Tetragonal Cd3PbS2Se2 from first principles

This crystal was derived from Pb2STe (Pmm2; itself made from PbS by substitution) by replacing Te by Se, then relaxing it anew from a structure of space group P4/mmm, then replacing 75% of the Pb by Cd in an ordered pattern.

Method
The geometry is from r2SCAN (VASP, 450 eV cutoff) under symmetry constraints. Values from PBEsol (VASP) follow a separate relaxation.

Computing times, on virtual CPUs of a shared server
Method | k-points | One run
r2SCAN (VASP) | 6×6×6 | not given
r2SCAN (GPAW) | 6×6×6 | 2.9 min on 8 CPUs
PBEsol (VASP) | 6×6×6 | not given
r2SCAN+rVV10 (VASP) | 6×6×6 | not given
One run is the wall time to compute the 8-atom cell from scratch, at fixed geometry with those k-points, plus any analysis of its bands, orbitals and charges, which differs between methods.

A machine-learned potential finds that this structure, once disturbed, distorts and gains at least 13 meV per atom. The density of states is a broadened average over interpolated bands, and can be 20% or more from the value at the Fermi level itself. The formation energy's elemental references include the S8 molecule.

Structure
The crystal is tetragonal (I4/mmm). Its primitive cell in JSON:
{"lattice_angstrom": [[-4.0493, 4.0493, 0.0], [-4.0493, -4.0493, 0.0], [4.0493, 0.0, 5.677]], "species": ["S", "S", "Se", "Se", "Cd", "Cd", "Cd", "Pb"], "fractional": [[0.25, 0.25, 0.5], [0.75, 0.75, 0.5], [0.9872, 0.4872, 0.9745], [0.5128, 0.0128, 0.0255], [0.0, 0.0, 0.0], [0.5, 0.5, 0.0], [0.75, 0.25, 0.5], [0.25, 0.75, 0.5]]}

Properties
Formation energy (eV/atom): r2SCAN gives −0.643, PBEsol gives −0.485
Volume per atom (Å³): r2SCAN gives 23.27, PBEsol gives 22.53
Bulk modulus (GPa): PBEsol gives 70
Density of states within 0.4 eV of E_F (states/eV per atom): r2SCAN gives 0.08, PBEsol gives 0.11
Shear modulus (GPa): PBEsol gives 32
Debye temperature from elasticity (K): PBEsol gives 250

It has no band gap in r2SCAN.

Stability
At 0 K, PBEsol finds no imaginary vibration at the zone centre.